Relaxed structures: Fe3Co3Ni4

In Fe3Co3Ni4, every Fe atom was replaced by Mn or Pt. Each began in the structure of Fe3Co3Ni4, and the atoms and the lattice relaxed within its symmetry.

Fe3Co3Ni4 (P3m1), spin-polarized, unstable to distortion according to a learned potential, relaxed in PBEsol:
{"group": "P3m1", "cell": {"a": 2.459, "c": 20.23}, "sites": [["Co", "1b", "1/3", "2/3", 0.0474], ["Co", "1b", "1/3", "2/3", 0.8522], ["Co", "1c", "2/3", "1/3", 0.95], ["Fe", "1b", "1/3", "2/3", 0.2466], ["Fe", "1c", "2/3", "1/3", 0.3527], ["Fe", "1c", "2/3", "1/3", 0.7503], ["Ni", "1b", "1/3", "2/3", 0.4516], ["Ni", "1b", "1/3", "2/3", 0.6512], ["Ni", "1c", "2/3", "1/3", 0.1465], ["Ni", "1c", "2/3", "1/3", 0.5514]]}

Pt3Co3Ni4 (P3m1), held on the lattice of Fe3Co3Ni4, spin-polarized, relaxed in PBEsol:
{"group": "P3m1", "cell": {"a": 2.459, "c": 20.23}, "sites": [["Co", "1b", "1/3", "2/3", 0.0415], ["Co", "1b", "1/3", "2/3", 0.8578], ["Co", "1c", "2/3", "1/3", 0.9495], ["Ni", "1b", "1/3", "2/3", 0.4638], ["Ni", "1b", "1/3", "2/3", 0.6479], ["Ni", "1c", "2/3", "1/3", 0.1331], ["Ni", "1c", "2/3", "1/3", 0.5558], ["Pt", "1b", "1/3", "2/3", 0.2383], ["Pt", "1c", "2/3", "1/3", 0.3591], ["Pt", "1c", "2/3", "1/3", 0.7532]]}
